Relaxed structures: NbW3S4Se4

One point defect at a time was put into NbW3S4Se4: S vacancy (next to 3 W); Se vacancy (site 1 of 2); W-on-Se antisite (site 2 of 2). The perfect cell has 36 atoms. Its lattice was held, and the atoms relaxed.

NbW3S4Se4 (P-6m2), relaxed in r2SCAN+rVV10 (VASP):
{"group": "P-6m2", "cell": {"a": 3.28, "c": 25.324}, "sites": [["Nb", "1b", 0, 0, 0.5], ["S", "2g", 0, 0, 0.1894], ["S", "2i", "2/3", "1/3", 0.4379], ["Se", "2g", 0, 0, 0.3157], ["Se", "2i", "2/3", "1/3", 0.0661], ["W", "1a", 0, 0, 0], ["W", "2i", "2/3", "1/3", 0.249]]}

NbW3S4Se4 (P-6m2), relaxed in rev-vdW-DF2 (VASP):
{"group": "P-6m2", "cell": {"a": 3.275, "c": 25.154}, "sites": [["Nb", "1b", 0, 0, 0.5], ["S", "2g", 0, 0, 0.1887], ["S", "2i", "2/3", "1/3", 0.437], ["Se", "2g", 0, 0, 0.3173], ["Se", "2i", "2/3", "1/3", 0.0674], ["W", "1a", 0, 0, 0], ["W", "2i", "2/3", "1/3", 0.2492]]}

A neutral S vacancy (next to 3 W) in NbW3S4Se4 (P-6m2), 36-atom cell, relaxed in r2SCAN+rVV10 (VASP):
{"group": "P31m", "cell": {"a": 5.682, "c": 25.324}, "sites": [["Nb", "1a", 0, 0, 0.5], ["Nb", "2b", "1/3", "2/3", 0.4999], ["S", "1a", 0, 0, 0.8107], ["S", "2b", "1/3", "2/3", 0.1899], ["S", "2b", "1/3", "2/3", 0.8107], ["S", "3c", 0, 0.3331, 0.4379], ["S", "3c", 0, 0.3334, 0.5621], ["Se", "1a", 0, 0, 0.3146], ["Se", "1a", 0, 0, 0.6844], ["Se", "2b", "1/3", "2/3", 0.3154], ["Se", "2b", "1/3", "2/3", 0.6844], ["Se", "3c", 0, 0.3331, 0.0663], ["Se", "3c", 0, 0.3334, 0.934], ["W", "1a", 0, 0, 0], ["W", "2b", "1/3", "2/3", 0.0001], ["W", "3c", 0, 0.3295, 0.2489], ["W", "3c", 0, 0.3333, 0.7511]]}

A neutral S vacancy (next to 3 W) in NbW3S4Se4 (P-6m2), 36-atom cell, relaxed in rev-vdW-DF2 (VASP):
{"group": "P31m", "cell": {"a": 5.673, "c": 25.154}, "sites": [["Nb", "1a", 0, 0, 0.5002], ["Nb", "2b", "1/3", "2/3", 0.5], ["S", "1a", 0, 0, 0.8115], ["S", "2b", "1/3", "2/3", 0.1892], ["S", "2b", "1/3", "2/3", 0.8115], ["S", "3c", 0, 0.3331, 0.4371], ["S", "3c", 0, 0.3335, 0.5631], ["Se", "1a", 0, 0, 0.3164], ["Se", "1a", 0, 0, 0.683], ["Se", "2b", "1/3", "2/3", 0.3167], ["Se", "2b", "1/3", "2/3", 0.683], ["Se", "3c", 0, 0.333, 0.0673], ["Se", "3c", 0, 0.3334, 0.9324], ["W", "1a", 0, 0, 0.9997], ["W", "2b", "1/3", "2/3", 0.9998], ["W", "3c", 0, 0.3286, 0.2491], ["W", "3c", 0, 0.3333, 0.751]]}

A neutral Se vacancy (site 1 of 2) in NbW3S4Se4 (P-6m2), 36-atom cell, relaxed in r2SCAN+rVV10 (VASP):
{"group": "P31m", "cell": {"a": 5.682, "c": 25.324}, "sites": [["Nb", "3c", 0, 0.6667, 0.5002], ["S", "1a", 0, 0, 0.438], ["S", "1a", 0, 0, 0.5623], ["S", "2b", "1/3", "2/3", 0.438], ["S", "2b", "1/3", "2/3", 0.5623], ["S", "3c", 0, 0.6666, 0.1895], ["S", "3c", 0, "2/3", 0.8111], ["Se", "1a", 0, 0, 0.0674], ["Se", "2b", "1/3", "2/3", 0.064], ["Se", "2b", "1/3", "2/3", 0.9338], ["Se", "3c", 0, 0.6667, 0.3158], ["Se", "3c", 0, 0.6667, 0.6848], ["W", "1a", 0, 0, 0.2491], ["W", "1a", 0, 0, 0.7515], ["W", "2b", "1/3", "2/3", 0.2491], ["W", "2b", "1/3", "2/3", 0.7515], ["W", "3c", 0, 0.6821, 0.9993]]}

A neutral Se vacancy (site 1 of 2) in NbW3S4Se4 (P-6m2), 36-atom cell, relaxed in rev-vdW-DF2 (VASP):
{"group": "P31m", "cell": {"a": 5.673, "c": 25.154}, "sites": [["Nb", "3c", 0, 0.6667, 0.5001], ["S", "1a", 0, 0, 0.4371], ["S", "1a", 0, 0, 0.5631], ["S", "2b", "1/3", "2/3", 0.4371], ["S", "2b", "1/3", "2/3", 0.5631], ["S", "3c", 0, 0.6666, 0.8115], ["S", "3c", 0, 0.6666, 0.1887], ["Se", "1a", 0, 0, 0.0691], ["Se", "2b", "1/3", "2/3", 0.0655], ["Se", "2b", "1/3", "2/3", 0.9329], ["Se", "3c", 0, 0.6666, 0.3173], ["Se", "3c", 0, 0.6668, 0.683], ["W", "1a", 0, 0, 0.2492], ["W", "1a", 0, 0, 0.751], ["W", "2b", "1/3", "2/3", 0.2492], ["W", "2b", "1/3", "2/3", 0.7509], ["W", "3c", 0, 0.6818, 0.9997]]}

A neutral W-on-Se antisite (site 2 of 2) in NbW3S4Se4 (P-6m2), 36-atom cell, relaxed in r2SCAN+rVV10 (VASP):
{"group": "P31m", "cell": {"a": 5.682, "c": 25.324}, "sites": [["Nb", "1a", 0, 0, 0.4873], ["Nb", "2b", "1/3", "2/3", 0.4856], ["S", "1a", 0, 0, 0.2027], ["S", "1a", 0, 0, 0.8042], ["S", "2b", "1/3", "2/3", 0.2036], ["S", "2b", "1/3", "2/3", 0.8042], ["S", "3c", 0, 0.3223, 0.4232], ["S", "3c", 0, 0.3376, 0.5485], ["Se", "1a", 0, 0, 0.6776], ["Se", "2b", "1/3", "2/3", 0.3264], ["Se", "2b", "1/3", "2/3", 0.6776], ["Se", "3c", 0, 0.3333, 0.0705], ["Se", "3c", 0, 0.3334, 0.9378], ["W", "1a", 0, 0, 0.0042], ["W", "1a", 0, 0, 0.3575], ["W", "2b", "1/3", "2/3", 0.0042], ["W", "3c", 0, 0.3187, 0.2634], ["W", "3c", 0, 0.3333, 0.7443]]}

A neutral W-on-Se antisite (site 2 of 2) in NbW3S4Se4 (P-6m2), 36-atom cell, relaxed in rev-vdW-DF2 (VASP):
{"group": "P31m", "cell": {"a": 5.673, "c": 25.154}, "sites": [["Nb", "1a", 0, 0, 0.4881], ["Nb", "2b", "1/3", "2/3", 0.4868], ["S", "1a", 0, 0, 0.2007], ["S", "1a", 0, 0, 0.8054], ["S", "2b", "1/3", "2/3", 0.2016], ["S", "2b", "1/3", "2/3", 0.8055], ["S", "3c", 0, 0.324, 0.4236], ["S", "3c", 0, 0.3372, 0.5505], ["Se", "1a", 0, 0, 0.6766], ["Se", "2b", "1/3", "2/3", 0.327], ["Se", "2b", "1/3", "2/3", 0.6766], ["Se", "3c", 0, 0.3333, 0.0714], ["Se", "3c", 0, 0.3334, 0.9362], ["W", "1a", 0, 0, 0.0038], ["W", "1a", 0, 0, 0.3573], ["W", "2b", "1/3", "2/3", 0.0038], ["W", "3c", 0, 0.3199, 0.2622], ["W", "3c", 0, 0.3333, 0.7447]]}
